Cubic P12SiO20 from first principles

P12SiO20 was derived from Bi12SiO20 (I23) by replacing Bi by P.

Method
VASP relaxed the cell in r2SCAN, with PBE PAW potentials (O, Si, P), a 520 eV cutoff, Gaussian smearing of 0.02 eV. A copy was also relaxed with PBE (VASP) and the machine-learned potential MACE-MPA-0.

Computing times, on virtual CPUs of a shared server
Method | k-points | One run
r2SCAN (VASP) | 4×4×4 | 5.4 min on 6 CPUs
PBE (VASP) | 4×4×4 | 3.7 min on 2 CPUs
MACE-MPA-0 | n/a | 1.6 s on 1 CPU
One run is the wall time to compute the 33-atom cell from scratch, at fixed geometry with those k-points, plus any analysis of its bands, orbitals and charges, which differs between methods.

A machine-learned potential finds that this structure, once disturbed, distorts and gains at least 315 meV per atom. The formation energy's elemental references include orthorhombic P. In r2SCAN, the valence edge lies off the points of symmetry and was only roughly located, which at times puts the hole mass 10% or more off.

Structure
Cubic, I23 (No. 197), with a = 9.602 Å
O 8c (0.099, 0.099, 0.099), 8c (0.326, 0.326, 0.326), 24f (0.026, 0.261, 0.329)
Si 2a (0, 0, 0)
P 24f (0.018, 0.713, 0.184)

Si has 4 O at 1.64 Å.

Properties
Property | r2SCAN | PBE | MACE-MPA-0
Band gap (eV) | 3.59 | 3.30 | n/a
Formation energy (eV/atom) | −1.399 | −1.328 | −1.436
Volume per atom (Å³) | 13.41 | 14.93 | 18.08
Harmonic-mean electron mass (m_e) | 0.938 | 1.202 | n/a
Harmonic-mean hole mass (m_e) | 2.11 | 2.54 | n/a

In r2SCAN the gap is indirect; the valence edge is mainly O p; the conduction edge is mainly P p and O p.

Stability
At 0 K, MACE-MPA-0 finds it unstable, with imaginary vibration at the zone centre (down to 142i cm⁻¹).